Hexagonal PdNi3Si2 from first principles

PdNi3Si2 was built from CoNi3Si2 (P-6m2; itself made from Ni2Si by substitution) by replacing Co by Pd.

Method
We optimised the atoms and lattice with plane-wave r2SCAN in VASP, keeping the symmetry. We then ran RPA@r2SCAN (VASP) on the result. For comparison we relaxed it with PBEsol (VASP) and the machine-learned potential PET-OMat-S.

Computing times, on virtual CPUs of a shared Intel Xeon server
Method | k-points | One run
r2SCAN (VASP) | 11×11×7 | 4.7 min on 1 CPU
PBEsol (VASP) | 11×11×7 | 52 s on 1 CPU
TM (VASP) | 11×11×7 | 4.3 min on 1 CPU
RPA@r2SCAN (VASP) | n/a | 54 min on 16 CPUs
PET-OMat-S | n/a | under 1 s on 1 CPU
One run is the wall time to compute the 6-atom cell from scratch, at fixed geometry with those k-points, plus any analysis of its bands, orbitals and charges, which differs between methods. The RPA's time for a cell covers about twenty starts of its program, on the primitive cell and several k-meshes, which count as one run.

A machine-learned potential finds that this structure, once disturbed, distorts and gains at least 73 meV per atom. The properties listed below are for a state with no moment on Ni. The RPA's numerical error is about 5 meV per atom in a crystal with a clear gap and 15 in one without, or at times three times that, so it doesn't resolve smaller differences. Its formation energies count from magnetic elements whose own energies can be 0.1 to 0.2 eV per atom off. The density of states is a broadened average over interpolated bands, and can be 20% or more from the value at the Fermi level itself.

Properties
Property | r2SCAN | PBEsol | RPA@r2SCAN | PET-OMat-S
Formation energy (eV/atom) | −0.385 | −0.493 | −0.346 | −0.414
Volume per atom (Å³) | 11.69 | 11.59 | n/a | 11.97
Density of states at E_F (states/eV per atom) | 0.55 | 0.57 | n/a | n/a

It has no band gap in r2SCAN, and the states at the Fermi level are mainly Ni d.

Stability
At 0 K, PET-OMat-S finds it unstable against strain.

Structure
data_PdNi3Si2
_symmetry_space_group_name_H-M 'P-6m2'
_symmetry_Int_Tables_number 187
_cell_length_a 3.991
_cell_length_b 3.991
_cell_length_c 5.084
_cell_angle_alpha 90
_cell_angle_beta 90
_cell_angle_gamma 120
loop_
_atom_site_label
_atom_site_fract_x
_atom_site_fract_y
_atom_site_fract_z
Si1 0.6667 0.3333 0
Si2 0.3333 0.6667 0.5
Pd1 0.6667 0.3333 0.5
Ni1 0.3333 0.6667 0
Ni2 0 0 0.2398